Relaxed structures: WTa2S4Se2

Biaxial strain was applied to WTa2S4Se2 in the (0001) plane. Positive strain is tensile. Indices refer to the conventional cell of the ordered crystal (P-6m2). The atoms and the rest of the lattice relaxed, so that the only stress is the imposed one.

WTa2S4Se2 (P-6m2), -1.5% biaxial strain in the (0001) plane, relaxed in r2SCAN+D3(BJ) (VASP):
{"group": "P-6m2", "cell": {"a": 3.265, "c": 19.287}, "sites": [["S", "2g", 0, 0, 0.2474], ["S", "2g", 0, 0, 0.4101], ["Se", "2h", "1/3", "2/3", 0.0871], ["Ta", "2h", "1/3", "2/3", 0.3289], ["W", "1a", 0, 0, 0]]}

WTa2S4Se2 (P-6m2), -1.5% biaxial strain in the (0001) plane, relaxed in rev-vdW-DF2 (VASP):
{"group": "P-6m2", "cell": {"a": 3.263, "c": 19.242}, "sites": [["S", "2g", 0, 0, 0.2466], ["S", "2g", 0, 0, 0.4116], ["Se", "2h", "1/3", "2/3", 0.0885], ["Ta", "2h", "1/3", "2/3", 0.3293], ["W", "1a", 0, 0, 0]]}

WTa2S4Se2 (P-6m2), -3% biaxial strain in the (0001) plane, relaxed in r2SCAN+D3(BJ) (VASP):
{"group": "P-6m2", "cell": {"a": 3.215, "c": 19.344}, "sites": [["S", "2g", 0, 0, 0.2472], ["S", "2g", 0, 0, 0.4112], ["Se", "2h", "1/3", "2/3", 0.0878], ["Ta", "2h", "1/3", "2/3", 0.3293], ["W", "1a", 0, 0, 0]]}

WTa2S4Se2 (P-6m2), -3% biaxial strain in the (0001) plane, relaxed in rev-vdW-DF2 (VASP):
{"group": "P-6m2", "cell": {"a": 3.213, "c": 19.305}, "sites": [["S", "2g", 0, 0, 0.2464], ["S", "2g", 0, 0, 0.4126], ["Se", "2h", "1/3", "2/3", 0.0893], ["Ta", "2h", "1/3", "2/3", 0.3297], ["W", "1a", 0, 0, 0]]}

WTa2S4Se2 (P-6m2), -4.5% biaxial strain in the (0001) plane, relaxed in r2SCAN+D3(BJ) (VASP):
{"group": "P-6m2", "cell": {"a": 3.165, "c": 19.379}, "sites": [["S", "2g", 0, 0, 0.2469], ["S", "2g", 0, 0, 0.4124], ["Se", "2h", "1/3", "2/3", 0.0886], ["Ta", "2h", "1/3", "2/3", 0.3298], ["W", "1a", 0, 0, 0]]}

WTa2S4Se2 (P-6m2), -4.5% biaxial strain in the (0001) plane, relaxed in rev-vdW-DF2 (VASP):
{"group": "P-6m2", "cell": {"a": 3.163, "c": 19.358}, "sites": [["S", "2g", 0, 0, 0.2459], ["S", "2g", 0, 0, 0.4135], ["Se", "2h", "1/3", "2/3", 0.09], ["Ta", "2h", "1/3", "2/3", 0.3299], ["W", "1a", 0, 0, 0]]}

WTa2S4Se2 (P-6m2), -4.5% biaxial strain in the (0001) plane, other dimensions held, relaxed in r2SCAN+D3(BJ) (VASP):
{"group": "P-6m2", "cell": {"a": 3.165, "c": 19.207}, "sites": [["S", "2g", 0, 0, 0.2465], ["S", "2g", 0, 0, 0.4133], ["Se", "2h", "1/3", "2/3", 0.0893], ["Ta", "2h", "1/3", "2/3", 0.3301], ["W", "1a", 0, 0, 0]]}

WTa2S4Se2 (P-6m2), -4.5% biaxial strain in the (0001) plane, other dimensions held, relaxed in rev-vdW-DF2 (VASP):
{"group": "P-6m2", "cell": {"a": 3.163, "c": 19.157}, "sites": [["S", "2g", 0, 0, 0.2453], ["S", "2g", 0, 0, 0.4145], ["Se", "2h", "1/3", "2/3", 0.0909], ["Ta", "2h", "1/3", "2/3", 0.3301], ["W", "1a", 0, 0, 0]]}
